Relaxed structures: Ca6PdAu5

Films of Ca6PdAu5 with (010) faces were cut to different thicknesses. Each has the bulk's composition, and bare surfaces. Indices refer to the conventional cell of the ordered crystal (Cmmm). On the cubic axes of the simpler crystal in which Pd and Au aren't told apart, (010) is of the type {110}. The in-plane lattice was held at the bulk's, and all atoms relaxed.

Ca6PdAu5 (Cmmm), relaxed in PBEsol:
{"group": "Cmmm", "cell": {"a": 5.028, "b": 15.077, "c": 7.101}, "sites": [["Au", "2c", 0, 0.5, 0.5], ["Au", "4i", 0, 0.1646, 0], ["Au", "4j", 0, 0.1681, 0.5], ["Ca", "4k", 0, 0, 0.2483], ["Ca", "8n", 0, 0.3347, 0.2484], ["Pd", "2b", 0, 0.5, 0]]}

The (010) surface of Ca6PdAu5 (Cmmm), 7.5 Å film, relaxed in r2SCAN:
12
Lattice="5.0788 0.0012 0 -0.0017 7.1768 0 0 0 18.0544" pbc="T T F"
Ca 0 1.782 6.521
Ca -0.001 5.395 6.521
Au 2.539 0.001 6.67
Au 2.539 3.589 6.663
Pd 0 0 9.027
Ca 2.539 1.776 9.027
Au -0.001 3.588 9.027
Ca 2.538 5.402 9.027
Au 2.539 0.001 11.384
Au 2.539 3.589 11.392
Ca 0 1.782 11.533
Ca -0.001 5.395 11.533

The (010) surface of Ca6PdAu5 (Cmmm), 7.5 Å film, relaxed in PBEsol:
12
Lattice="5.0282 0.0012 0 -0.0017 7.0999 0 0 0 18.0544" pbc="T T F"
Ca 0 1.763 6.539
Ca -0.001 5.337 6.539
Au 2.514 0.001 6.693
Au 2.513 3.551 6.696
Pd 0 0 9.027
Ca 2.514 1.755 9.027
Au -0.001 3.55 9.027
Ca 2.513 5.346 9.027
Au 2.514 0.001 11.361
Au 2.513 3.551 11.358
Ca 0 1.763 11.515
Ca -0.001 5.337 11.515

The (010) surface of Ca6PdAu5 (Cmmm), 15.1 Å film, relaxed in r2SCAN:
24
Lattice="5.0788 0.0012 0 -0.0017 7.1768 0 0 0 25.5849" pbc="T T F"
Ca 0 1.787 6.418
Ca -0.001 5.39 6.418
Au 2.539 0.001 6.695
Au 2.539 3.589 6.661
Pd 0 0 8.808
Au -0.001 3.588 8.873
Ca 2.539 1.784 9.042
Ca 2.538 5.394 9.042
Ca 0 1.787 11.466
Ca -0.001 5.39 11.466
Au 2.539 0.001 11.558
Au 2.539 3.589 11.591
Au 0 0 14.027
Au -0.001 3.588 13.994
Ca 2.539 1.787 14.119
Ca 2.538 5.391 14.119
Ca 0 1.783 16.543
Ca -0.001 5.394 16.543
Au 2.539 3.589 16.712
Pd 2.539 0.001 16.777
Au 0 0 18.89
Au -0.001 3.588 18.924
Ca 2.539 1.787 19.167
Ca 2.538 5.391 19.167

The (010) surface of Ca6PdAu5 (Cmmm), 15.1 Å film, relaxed in PBEsol:
24
Lattice="5.0282 0.0012 0 -0.0017 7.0999 0 0 0 25.5849" pbc="T T F"
Ca 0 1.766 6.461
Ca -0.001 5.334 6.461
Au 2.513 3.551 6.743
Au 2.514 0.001 6.765
Pd 0 0 8.824
Au -0.001 3.55 8.884
Ca 2.514 1.762 9.088
Ca 2.513 5.339 9.088
Ca 0 1.767 11.463
Ca -0.001 5.333 11.463
Au 2.514 0.001 11.603
Au 2.513 3.551 11.628
Au 0 0 13.982
Au -0.001 3.55 13.957
Ca 2.514 1.768 14.122
Ca 2.513 5.333 14.122
Ca 0 1.761 16.497
Ca -0.001 5.339 16.497
Au 2.513 3.551 16.7
Pd 2.514 0.001 16.761
Au 0 0 18.82
Au -0.001 3.55 18.842
Ca 2.514 1.766 19.124
Ca 2.513 5.335 19.124

The (010) surface of Ca6PdAu5 (Cmmm), 22.6 Å film, relaxed in r2SCAN:
36
Lattice="5.0788 0.0012 0 -0.0017 7.1768 0 0 0 33.1153" pbc="T T F"
Ca 0 1.785 6.371
Ca -0.001 5.391 6.371
Au 2.539 0.001 6.648
Au 2.539 3.589 6.614
Pd 0 0 8.768
Au -0.001 3.588 8.825
Ca 2.539 1.785 8.995
Ca 2.538 5.393 8.995
Ca 0 1.787 11.43
Ca -0.001 5.389 11.43
Au 2.539 0.001 11.5
Au 2.539 3.589 11.544
Au 0 0 14.027
Au -0.001 3.588 13.987
Ca 2.539 1.786 14.05
Ca 2.538 5.392 14.05
Pd 2.539 0.001 16.558
Ca 0 1.781 16.558
Au 2.539 3.589 16.558
Ca -0.001 5.396 16.558
Au 0 0 19.088
Ca 2.539 1.786 19.065
Au -0.001 3.588 19.128
Ca 2.538 5.392 19.065
Au 2.539 0.001 21.615
Au 2.539 3.589 21.571
Ca 0 1.787 21.686
Ca -0.001 5.389 21.686
Ca 2.539 1.785 24.12
Ca 2.538 5.393 24.12
Pd 0 0 24.347
Au -0.001 3.588 24.291
Au 2.539 0.001 26.467
Au 2.539 3.589 26.501
Ca 0 1.785 26.744
Ca -0.001 5.391 26.744

The (010) surface of Ca6PdAu5 (Cmmm), 22.6 Å film, relaxed in PBEsol:
36
Lattice="5.0282 0.0012 0 -0.0017 7.0999 0 0 0 33.1153" pbc="T T F"
Ca 0 1.765 6.457
Ca -0.001 5.335 6.457
Au 2.513 3.551 6.733
Au 2.514 0.001 6.754
Pd 0 0 8.829
Au -0.001 3.55 8.884
Ca 2.514 1.763 9.076
Ca 2.513 5.338 9.076
Ca 0 1.768 11.473
Ca -0.001 5.332 11.473
Au 2.514 0.001 11.571
Au 2.513 3.551 11.606
Au 0 0 14.038
Au -0.001 3.55 14.006
Ca 2.514 1.766 14.081
Ca 2.513 5.335 14.081
Pd 2.514 0.001 16.558
Ca 0 1.759 16.558
Au 2.513 3.551 16.558
Ca -0.001 5.341 16.558
Ca 2.514 1.766 19.035
Ca 2.513 5.335 19.035
Au 0 0 19.077
Au -0.001 3.55 19.11
Au 2.514 0.001 21.545
Au 2.513 3.551 21.509
Ca 0 1.768 21.643
Ca -0.001 5.332 21.643
Ca 2.514 1.763 24.039
Ca 2.513 5.338 24.039
Au -0.001 3.55 24.231
Pd 0 0 24.286
Au 2.514 0.001 26.361
Au 2.513 3.551 26.383
Ca 0 1.765 26.658
Ca -0.001 5.335 26.658
